Relaxed structures: InGa5Te5Se

In a sheet of InGa5Te5Se, a fraction x of the In atoms was replaced by Al. Every composition used one cell of 24 atoms with 2 of these sites, and the atoms and the in-plane lattice relaxed.

A sheet of AlInGa10Te10Se2, relaxed in PBE (GPAW):
24
Lattice="12.0383 -0.0073 0 -1.3978 8.1007 0 0 0 18.4152" pbc="T T F"
Te 5.026 2.915 6.483
Te 4.318 7.041 6.48
Te 1.736 0.294 7.346
Te 1.012 4.349 7.369
Te 8.96 1.547 7.462
Te 8.28 5.6 7.452
Ga 3.628 4.8 7.785
Ga 4.332 0.745 7.981
Ga 7.053 3.313 8.19
Ga 6.358 7.343 8.19
Ga 0.828 2.203 9.023
Ga 0.114 6.301 9.036
Ga 10.512 1.813 9.683
Ga 9.802 5.865 9.701
In 3.673 4.806 10.392
Al 4.291 0.74 10.492
Ga 6.977 3.307 10.667
Ga 6.283 7.324 10.668
Te 2.373 2.422 11.267
Te 9.543 3.719 11.338
Te 1.65 6.616 11.274
Te 8.836 7.796 11.342
Se 6.319 1.091 11.821
Se 5.783 5.169 11.951

A sheet of AlGa5Te5Se, relaxed in PBE (GPAW):
24
Lattice="11.9719 -0.0096 0 -1.3917 8.0646 0 0 0 18.378" pbc="T T F"
Te 4.972 2.935 6.467
Te 4.277 6.967 6.467
Te 1.721 0.296 7.353
Te 8.955 1.546 7.439
Te 1.025 4.329 7.353
Te 8.259 5.578 7.439
Ga 4.332 0.748 7.932
Ga 3.636 4.78 7.932
Ga 7.022 3.288 8.133
Ga 6.326 7.321 8.133
Ga 0.818 2.217 9.018
Ga 0.123 6.249 9.018
Ga 10.447 1.803 9.709
Ga 9.751 5.836 9.709
Al 4.31 0.744 10.434
Al 3.614 4.777 10.434
Ga 6.904 3.268 10.602
Ga 6.208 7.3 10.602
Te 2.44 2.498 11.212
Te 1.744 6.53 11.212
Te 9.445 3.707 11.349
Te 8.749 7.739 11.349
Se 6.29 1.086 11.815
Se 5.594 5.118 11.815
